Relaxed structures: YInO3

In YInO3, a fraction x of the In atoms was replaced by Al. Every composition used one cell of 30 atoms with 6 of these sites, and the atoms and the lattice relaxed.

Y3AlIn2O9 (Cc), relaxed in PBEsol (our DFT code):
{"group": "Cc", "cell": {"a": 10.621, "b": 6.136, "c": 12.005, "beta": 91.07}, "sites": [["Al", "4a", 0.3332, 0.3342, 0.264], ["In", "4a", 0.0013, 0.3349, 0.2654], ["In", "4a", 0.1672, 0.1643, 0.7653], ["O", "4a", 0.0001, 0.3138, 0.094], ["O", "4a", 0.1553, 0.1501, 0.5941], ["O", "4a", 0.1781, 0.1842, 0.9355], ["O", "4a", 0.1827, 0.4865, 0.2418], ["O", "4a", 0.3166, 0.3152, 0.422], ["O", "4a", 0.3338, 0.0332, 0.2419], ["O", "4a", 0.3499, 0.3548, 0.1037], ["O", "4a", 0.4841, 0.4843, 0.2913], ["O", "4a", 0.4985, 0.1472, 0.9354], ["Y", "4a", 0.1713, 0.4943, 0.531], ["Y", "4a", 0.3333, 0.0086, 0.0317], ["Y", "4a", 0.4945, 0.493, 0.4917]]}

Y2AlInO6 (Cm), relaxed in PBEsol (our DFT code):
{"group": "Cm", "cell": {"a": 6.076, "b": 10.531, "c": 11.872, "beta": 90.99}, "sites": [["Al", "2a", 0.1669, 0.5, 0.2639], ["Al", "4b", 0.3328, 0.3329, 0.7642], ["In", "2a", 0.3322, 0, 0.7652], ["In", "4b", 0.1699, 0.1662, 0.2653], ["O", "2a", 0.1327, 0.5, 0.4244], ["O", "2a", 0.2019, 0.5, 0.1007], ["O", "2a", 0.3096, 0, 0.5964], ["O", "2a", 0.3558, 0, 0.9334], ["O", "2a", 0.4638, 0.5, 0.7861], ["O", "2a", 0.4687, 0.5, 0.2917], ["O", "4b", 0.0167, 0.316, 0.7466], ["O", "4b", 0.0181, 0.3487, 0.2416], ["O", "4b", 0.1579, 0.1547, 0.0917], ["O", "4b", 0.1743, 0.1792, 0.4379], ["O", "4b", 0.3214, 0.3193, 0.9194], ["O", "4b", 0.3448, 0.3485, 0.6079], ["Y", "2a", 0.486, 0.5, 0.4951], ["Y", "2a", 0.4917, 0.5, 0.9866], ["Y", "4b", 0.0019, 0.3319, 0.5363], ["Y", "4b", 0.0076, 0.3336, 0.0261]]}

Y2AlInO6 (Cm), relaxed in vdW-DF2 (VASP):
{"group": "Cm", "cell": {"a": 6.227, "b": 10.792, "c": 12.19, "beta": 91.0}, "sites": [["Al", "2a", 0.3333, 0, 0.7355], ["Al", "4b", 0.1672, 0.1671, 0.2358], ["In", "2a", 0.168, 0.5, 0.2348], ["In", "4b", 0.3303, 0.3338, 0.7348], ["O", "2a", 0.0351, 0, 0.7085], ["O", "2a", 0.0403, 0, 0.214], ["O", "2a", 0.1453, 0.5, 0.0671], ["O", "2a", 0.1885, 0.5, 0.4032], ["O", "2a", 0.299, 0, 0.9001], ["O", "2a", 0.366, 0, 0.5753], ["O", "4b", 0.1563, 0.1518, 0.3912], ["O", "4b", 0.1779, 0.1803, 0.0818], ["O", "4b", 0.3262, 0.3214, 0.562], ["O", "4b", 0.3415, 0.3441, 0.9085], ["O", "4b", 0.4802, 0.1492, 0.7574], ["O", "4b", 0.4812, 0.1862, 0.2529], ["Y", "2a", 0.0091, 0, 0.0124], ["Y", "2a", 0.0149, 0, 0.503], ["Y", "4b", 0.4918, 0.1664, 0.9756], ["Y", "4b", 0.4976, 0.1682, 0.4643]]}

Y6Al5InO18 (Cm), relaxed in PBEsol (our DFT code):
{"group": "Cm", "cell": {"a": 5.968, "b": 10.338, "c": 11.601, "beta": 90.36}, "sites": [["Al", "2a", 0.1649, 0.5, 0.7642], ["Al", "4b", 0.1673, 0.1665, 0.7642], ["Al", "4b", 0.3334, 0.3328, 0.2639], ["In", "2a", 0.335, 0, 0.2651], ["O", "2a", 0.0003, 0, 0.7833], ["O", "2a", 0.1431, 0.5, 0.9191], ["O", "2a", 0.1913, 0.5, 0.6085], ["O", "2a", 0.3146, 0, 0.0916], ["O", "2a", 0.3521, 0, 0.438], ["O", "2a", 0.4641, 0.5, 0.2864], ["O", "4b", 0.0181, 0.3159, 0.2465], ["O", "4b", 0.1511, 0.153, 0.6088], ["O", "4b", 0.1812, 0.1794, 0.9194], ["O", "4b", 0.3179, 0.3188, 0.4244], ["O", "4b", 0.3492, 0.348, 0.1027], ["O", "4b", 0.4997, 0.1667, 0.7493], ["Y", "2a", 0.4898, 0.5, 0.4931], ["Y", "2a", 0.4992, 0.5, 0.9854], ["Y", "4b", 0.0067, 0.3304, 0.0261], ["Y", "4b", 0.4981, 0.1688, 0.5361]]}

YAlO3 (P63cm), relaxed in PBEsol (our DFT code):
{"group": "P6_3cm", "cell": {"a": 5.917, "c": 11.458}, "sites": [["Al", "6c", 0, 0.3345, 0.2642], ["O", "2a", 0, 0, 0.2834], ["O", "4b", "1/3", "2/3", 0.2491], ["O", "6c", 0, 0.3064, 0.1062], ["O", "6c", 0, 0.3593, 0.4217], ["Y", "2a", 0, 0, 0.4887], ["Y", "4b", "1/3", "2/3", 0.0312]]}

YAlO3 (P63cm), relaxed in vdW-DF2 (VASP):
{"group": "P6_3cm", "cell": {"a": 6.06, "c": 11.693}, "sites": [["Al", "6c", 0, 0.3346, 0.2641], ["O", "2a", 0, 0, 0.283], ["O", "4b", "1/3", "2/3", 0.2502], ["O", "6c", 0, 0.309, 0.107], ["O", "6c", 0, 0.3573, 0.4208], ["Y", "2a", 0, 0, 0.4908], ["Y", "4b", "1/3", "2/3", 0.0294]]}
